Y2Pt2Ga3 (C2/m)

This crystal was derived from Y2Ni2Ga3 (C2/m) by replacing Ni by Pt.

How was it computed?
The geometry is from r2SCAN (VASP, 450 eV cutoff) under symmetry constraints. Values from the machine-learned potential SevenNet-l3i5 and GAM (VASP) follow a separate relaxation.

Computing times, on virtual CPUs of a shared Intel Xeon server
Method | k-points | One run
r2SCAN (VASP) | 9×9×6 | not given
r2SCAN (GPAW) | 9×9×6 | 5.8 min on 8 CPUs
GAM (VASP) | 9×9×6 | not given
SevenNet-l3i5 | n/a | under 1 s on 1 CPU
One run is the wall time to compute the 7-atom cell from scratch, at fixed geometry with those k-points, plus any analysis of its bands, orbitals and charges, which differs between methods.

GAM is a nonseparable gradient functional of the Minnesota family, made for molecules, including those with transition metals. The density of states is a broadened average over interpolated bands, and can be 20% or more from the value at the Fermi level itself.

Where are the atoms?
Monoclinic, C2/m (No. 12), with a = 10.113 Å, b = 4.299 Å, c = 6.658 Å, β = 113.6°
Pt 4i (0.6408, 0, 0.219)
Ga 2a (0, 0, 0), 4i (0.1153, 0, 0.440)
Y 4i (0.3491, 0, 0.226)

What is known of its stability?
At 0 K, SevenNet-l3i5 finds no imaginary vibration in a supercell of 56 atoms.

What does the calculation predict?
Method | Formation energy (eV/atom) | Volume per atom (Å³) | Bulk modulus (GPa) | Density of states at E_F (states/eV per atom)
r2SCAN | −1.021 | 18.94 | n/a | 0.58
SevenNet-l3i5 | −0.947 | 19.45 | 104 | n/a
GAM | −0.797 | 19.48 | n/a | 0.50

It has no band gap in r2SCAN.